Relaxed structures: MoSSe

In MoSSe, every Mo atom was replaced by V, W or Re. Each began in the structure of MoSSe, and the atoms and the lattice relaxed within its symmetry.

MoSSe (Cm), relaxed in r2SCAN+D3(BJ) (VASP):
{"group": "Cm", "cell": {"a": 12.843, "b": 3.238, "c": 9.767, "beta": 121.73}, "sites": [["Mo", "2a", 0.0582, 0.5, 0.114], ["Mo", "2a", 0.2246, 0, 0.4463], ["Mo", "2a", 0.3883, 0.5, 0.7718], ["S", "2a", 0.1719, 0.5, 0.5826], ["S", "2a", 0.2188, 0, 0.1967], ["S", "2a", 0.3856, 0.5, 0.5242], ["Se", "2a", 0.0624, 0.5, 0.8575], ["Se", "2a", 0.3295, 0, 0.9171], ["Se", "2a", 0.4953, 0.5, 0.2561]]}

MoSSe (Cm), relaxed in rev-vdW-DF2 (VASP):
{"group": "Cm", "cell": {"a": 12.848, "b": 3.238, "c": 9.764, "beta": 121.72}, "sites": [["Mo", "2a", 0.0584, 0.5, 0.1139], ["Mo", "2a", 0.2247, 0, 0.4463], ["Mo", "2a", 0.3883, 0.5, 0.7718], ["S", "2a", 0.171, 0.5, 0.5829], ["S", "2a", 0.2198, 0, 0.1963], ["S", "2a", 0.3866, 0.5, 0.5239], ["Se", "2a", 0.0636, 0.5, 0.8569], ["Se", "2a", 0.3283, 0, 0.9177], ["Se", "2a", 0.4941, 0.5, 0.2565]]}

VSSe (Cm), spin-polarized, relaxed in r2SCAN+D3(BJ) (VASP):
{"group": "Cm", "cell": {"a": 12.517, "b": 3.248, "c": 9.69, "beta": 120.67}, "sites": [["S", "2a", 0.1738, 0.5, 0.5815], ["S", "2a", 0.2161, 0, 0.1983], ["S", "2a", 0.3837, 0.5, 0.5251], ["Se", "2a", 0.0595, 0.5, 0.8581], ["Se", "2a", 0.332, 0, 0.9157], ["Se", "2a", 0.4971, 0.5, 0.256], ["V", "2a", 0.0593, 0.5, 0.1148], ["V", "2a", 0.2254, 0, 0.4468], ["V", "2a", 0.3878, 0.5, 0.77]]}

VSSe (Cm), spin-polarized, relaxed in rev-vdW-DF2 (VASP):
{"group": "Cm", "cell": {"a": 12.263, "b": 3.241, "c": 9.592, "beta": 119.95}, "sites": [["S", "2a", 0.1712, 0.5, 0.5826], ["S", "2a", 0.2181, 0, 0.1978], ["S", "2a", 0.3858, 0.5, 0.5241], ["Se", "2a", 0.0625, 0.5, 0.8572], ["Se", "2a", 0.3293, 0, 0.9166], ["Se", "2a", 0.4938, 0.5, 0.2567], ["V", "2a", 0.0603, 0.5, 0.1149], ["V", "2a", 0.2258, 0, 0.4473], ["V", "2a", 0.3879, 0.5, 0.769]]}

WSSe (Cm), relaxed in r2SCAN+D3(BJ) (VASP):
{"group": "Cm", "cell": {"a": 12.941, "b": 3.236, "c": 9.794, "beta": 122.05}, "sites": [["S", "2a", 0.1723, 0.5, 0.5827], ["S", "2a", 0.2184, 0, 0.1968], ["S", "2a", 0.3852, 0.5, 0.5241], ["Se", "2a", 0.0622, 0.5, 0.8577], ["Se", "2a", 0.3297, 0, 0.9168], ["Se", "2a", 0.4957, 0.5, 0.256], ["W", "2a", 0.058, 0.5, 0.1138], ["W", "2a", 0.2246, 0, 0.4464], ["W", "2a", 0.3885, 0.5, 0.7719]]}

WSSe (Cm), relaxed in rev-vdW-DF2 (VASP):
{"group": "Cm", "cell": {"a": 12.95, "b": 3.238, "c": 9.796, "beta": 122.01}, "sites": [["S", "2a", 0.1713, 0.5, 0.5831], ["S", "2a", 0.2194, 0, 0.1964], ["S", "2a", 0.3862, 0.5, 0.5237], ["Se", "2a", 0.0636, 0.5, 0.8571], ["Se", "2a", 0.3284, 0, 0.9175], ["Se", "2a", 0.4944, 0.5, 0.2565], ["W", "2a", 0.0581, 0.5, 0.1137], ["W", "2a", 0.2247, 0, 0.4464], ["W", "2a", 0.3885, 0.5, 0.772]]}

ReSSe (Cm), unstable to distortion according to a learned potential, relaxed in r2SCAN+D3(BJ) (VASP):
{"group": "Cm", "cell": {"a": 12.749, "b": 3.178, "c": 9.884, "beta": 120.7}, "sites": [["Re", "2a", 0.0762, 0.5, 0.1488], ["Re", "2a", 0.2177, 0, 0.4334], ["Re", "2a", 0.3751, 0.5, 0.7431], ["S", "2a", 0.1646, 0.5, 0.5737], ["S", "2a", 0.2274, 0, 0.1975], ["S", "2a", 0.3809, 0.5, 0.5122], ["Se", "2a", 0.0557, 0.5, 0.8731], ["Se", "2a", 0.3494, 0, 0.9251], ["Se", "2a", 0.4875, 0.5, 0.2594]]}

ReSSe (Cm), unstable to distortion according to a learned potential, relaxed in rev-vdW-DF2 (VASP):
{"group": "Cm", "cell": {"a": 12.753, "b": 3.159, "c": 9.912, "beta": 120.39}, "sites": [["Re", "2a", 0.0761, 0.5, 0.148], ["Re", "2a", 0.2181, 0, 0.4337], ["Re", "2a", 0.3744, 0.5, 0.7416], ["S", "2a", 0.1631, 0.5, 0.5752], ["S", "2a", 0.229, 0, 0.1977], ["S", "2a", 0.3827, 0.5, 0.5116], ["Se", "2a", 0.057, 0.5, 0.8717], ["Se", "2a", 0.3479, 0, 0.9255], ["Se", "2a", 0.4864, 0.5, 0.2613]]}

VSSe (Cm), held on the lattice of MoSSe, spin-polarized, relaxed in r2SCAN+D3(BJ) (VASP):
{"group": "Cm", "cell": {"a": 12.847, "b": 3.238, "c": 9.769, "beta": 121.74}, "sites": [["S", "2a", 0.1766, 0.5, 0.5814], ["S", "2a", 0.2133, 0, 0.1987], ["S", "2a", 0.381, 0.5, 0.5252], ["Se", "2a", 0.0574, 0.5, 0.8588], ["Se", "2a", 0.3344, 0, 0.9149], ["Se", "2a", 0.4997, 0.5, 0.2557], ["V", "2a", 0.0588, 0.5, 0.1146], ["V", "2a", 0.2253, 0, 0.4469], ["V", "2a", 0.3882, 0.5, 0.7703]]}

VSSe (Cm), held on the lattice of MoSSe, spin-polarized, relaxed in rev-vdW-DF2 (VASP):
{"group": "Cm", "cell": {"a": 12.848, "b": 3.238, "c": 9.765, "beta": 121.72}, "sites": [["S", "2a", 0.1762, 0.5, 0.5818], ["S", "2a", 0.2133, 0, 0.1985], ["S", "2a", 0.3811, 0.5, 0.5249], ["Se", "2a", 0.0584, 0.5, 0.8584], ["Se", "2a", 0.3337, 0, 0.9154], ["Se", "2a", 0.4987, 0.5, 0.2559], ["V", "2a", 0.0595, 0.5, 0.1145], ["V", "2a", 0.2255, 0, 0.4471], ["V", "2a", 0.3882, 0.5, 0.7698]]}
